Relaxed structures: AlB2N2P

Biaxial strain was applied to AlB2N2P in the (001) plane. Positive strain is tensile. Indices refer to the conventional cell of the ordered crystal (Imm2). The atoms and the rest of the lattice relaxed, so that the only stress is the imposed one.

AlB2N2P (Imm2), -1.2% biaxial strain in the (001) plane, relaxed in PBEsol:
{"group": "Imm2", "cell": {"a": 2.527, "b": 4.167, "c": 14.597}, "sites": [["Al", "2a", 0, 0, 0.9956], ["B", "2a", 0, 0, 0.3193], ["B", "2b", 0, 0.5, 0.67], ["N", "2a", 0, 0, 0.123], ["N", "2b", 0, 0.5, 0.7719], ["P", "2a", 0, 0, 0.4526]]}

AlB2N2P (Imm2), -2.4% biaxial strain in the (001) plane, relaxed in PBEsol:
{"group": "Imm2", "cell": {"a": 2.497, "b": 4.117, "c": 14.655}, "sites": [["Al", "2b", 0, 0.5, 0.9962], ["B", "2a", 0, 0, 0.6703], ["B", "2b", 0, 0.5, 0.3194], ["N", "2a", 0, 0, 0.7717], ["N", "2b", 0, 0.5, 0.1229], ["P", "2b", 0, 0.5, 0.452]]}

AlB2N2P (Imm2), -3.6% biaxial strain in the (001) plane, relaxed in PBEsol:
{"group": "Imm2", "cell": {"a": 2.466, "b": 4.066, "c": 14.718}, "sites": [["Al", "2a", 0, 0, 0.9968], ["B", "2a", 0, 0, 0.3194], ["B", "2b", 0, 0.5, 0.6706], ["N", "2a", 0, 0, 0.1229], ["N", "2b", 0, 0.5, 0.7715], ["P", "2a", 0, 0, 0.4513]]}

AlB2N2P (Imm2), -3.6% biaxial strain in the (001) plane, other dimensions held, relaxed in PBEsol:
{"group": "Imm2", "cell": {"a": 2.466, "b": 4.066, "c": 14.541}, "sites": [["Al", "2a", 0, 0, 0.9954], ["B", "2a", 0, 0, 0.3201], ["B", "2b", 0, 0.5, 0.6702], ["N", "2a", 0, 0, 0.1223], ["N", "2b", 0, 0.5, 0.7718], ["P", "2a", 0, 0, 0.4526]]}
